SrZn3O4 (Pm-3m)

SrZn3O4 was built from SrCa3O4 (Pm-3m) by replacing Ca by Zn.

The geometry is from HSE06 (our DFT code, 420 eV cutoff) under symmetry constraints. Single-point runs followed with the hybrid HISS+SOC (our DFT code). Values from r2SCAN (our DFT code) and the machine-learned potential MACE-MPA-0 follow a separate relaxation.

Computing times, on virtual CPUs of a shared AMD EPYC server
Method | k-points | One run
HSE06 (our DFT code) | 7×7×7 | 26 s on 4 CPUs
HSE06 (VASP) | 4×4×4 | not given
r2SCAN (our DFT code) | 7×7×7 | 15 s on 1 CPU
OFR2 (VASP) | 7×7×7 | not given
rSCAN (Quantum ESPRESSO) | 7×7×7 | not given
HISS+SOC (our DFT code) | 4×4×4 | 96 s on 2 CPUs
MACE-MPA-0 | n/a | under 1 s on 1 CPU
One run is the wall time to compute the 8-atom cell from scratch, at fixed geometry with those k-points, plus any analysis of its bands, orbitals and charges, which differs between methods. Semilocal runs correct the energies, forces and stresses of HSE06 (VASP) for a coarse k-mesh, and a single run's time leaves them out.

A machine-learned potential finds that this structure, once disturbed, distorts and gains at least 256 meV per atom. HISS is a doubly range-separated hybrid on PBE, with exact exchange only at middle range.

The crystal is cubic (Pm-3m). Its primitive cell in POSCAR format:
SrZn3O4
1.0
-4.5605 0 0
0 -4.5605 0
0 0 4.5605
O Zn Sr
4 3 1
Direct
0.5 0.5 0.5
0.5 0 0
0 0.5 0
0 0 0.5
0 0.5 0.5
0.5 0 0.5
0.5 0.5 0
0 0 0

At 0 K, PBEsol in our DFT code finds it unstable, with imaginary vibration at the zone centre (down to 184i cm⁻¹).

Band gap (eV): HSE06 gives 1.57, r2SCAN gives 0.48, HISS+SOC gives 2.58
Formation energy (eV/atom): HSE06 gives −1.461, r2SCAN gives −1.589, MACE-MPA-0 gives −1.551
Volume per atom (Å³): HSE06 gives 11.86, r2SCAN gives 11.85, MACE-MPA-0 gives 12.31
Bulk modulus (GPa): MACE-MPA-0 gives 138
Shear modulus (GPa): MACE-MPA-0 gives 69
Debye temperature from elasticity (K): MACE-MPA-0 gives 495
Highest phonon at Γ (cm⁻¹): MACE-MPA-0 gives 558

In HSE06 the gap is indirect; the valence edge is mainly O p; the conduction edge is mainly Zn s and O s. The force field rigid-ion Morse disagrees on the highest TO phonon at Γ, giving 744 cm⁻¹.